Monoclinic HfNb2Sn from first principles

The starting structure is a calculated one from the Alexandria database (agm005747310).

We optimised the atoms and lattice with plane-wave PBEsol in VASP, keeping the symmetry. For comparison we relaxed it with the machine-learned potential PET-OMat-S, r2SCAN (VASP) and TM (VASP).

Computing times, on virtual CPUs of a shared Intel Xeon server
Method | k-points | One run
PBEsol (VASP) | 8×10×4 | not given
r2SCAN (VASP) | 8×10×4 | not given
TM (VASP) | 8×10×4 | not given
PET-OMat-S | n/a | under 1 s on 1 CPU
PBEsol+DMFT (w2dynamics) | 10×8×4 | 16 min on 8 CPUs
One run is the wall time to compute the 8-atom cell from scratch, at fixed geometry with those k-points, plus any analysis of its bands, orbitals and charges, which differs between methods. DMFT's k-points and times are for primitive cells, which can have fewer atoms, and one run covers its bands and all the iterations of its loop.

TM is Tao and Mo's meta-GGA, which comes from an expansion of the density matrix. The density of states is a broadened average over interpolated bands, and can be 20% or more from the value at the Fermi level itself.

Method | Formation energy (eV/atom) | Volume per atom (Å³) | Bulk modulus (GPa) | Density of states at E_F (states/eV per atom)
PBEsol | −0.211 | 19.62 | n/a | 0.84
PET-OMat-S | −0.182 | 20.46 | 134 | n/a
r2SCAN | −0.211 | 20.16 | n/a | 0.80
TM | −0.269 | 19.83 | n/a | 0.88

It has no band gap in PBEsol, and the states at the Fermi level are mainly Nb d and Hf d. Dynamical mean-field theory (PBEsol+DMFT in w2dynamics; U = 3 eV and J = 0.48 eV on Nb d) describes the paramagnet at 600 K. Such results depend on U and J. The paramagnet is a Fermi liquid. It has a mass enhancement of 1.1 and no large unscreened d moment.

At 0 K, PET-OMat-S finds no imaginary vibration in a supercell of 32 atoms.

The crystal is monoclinic (P21/m). Its primitive cell in extended XYZ format, in Å:
8
Lattice="4.3082 0 -0.0097 0 3.6075 0 -1.9839 0 10.1041" pbc="T T T"
Nb 2.157 2.706 1.113
Nb 0.167 0.902 8.982
Nb 2.32 2.706 8.887
Nb 0.004 0.902 1.207
Sn 0.166 2.706 6.8
Sn 2.158 0.902 3.294
Hf 0.002 2.706 3.915
Hf 2.322 0.902 6.18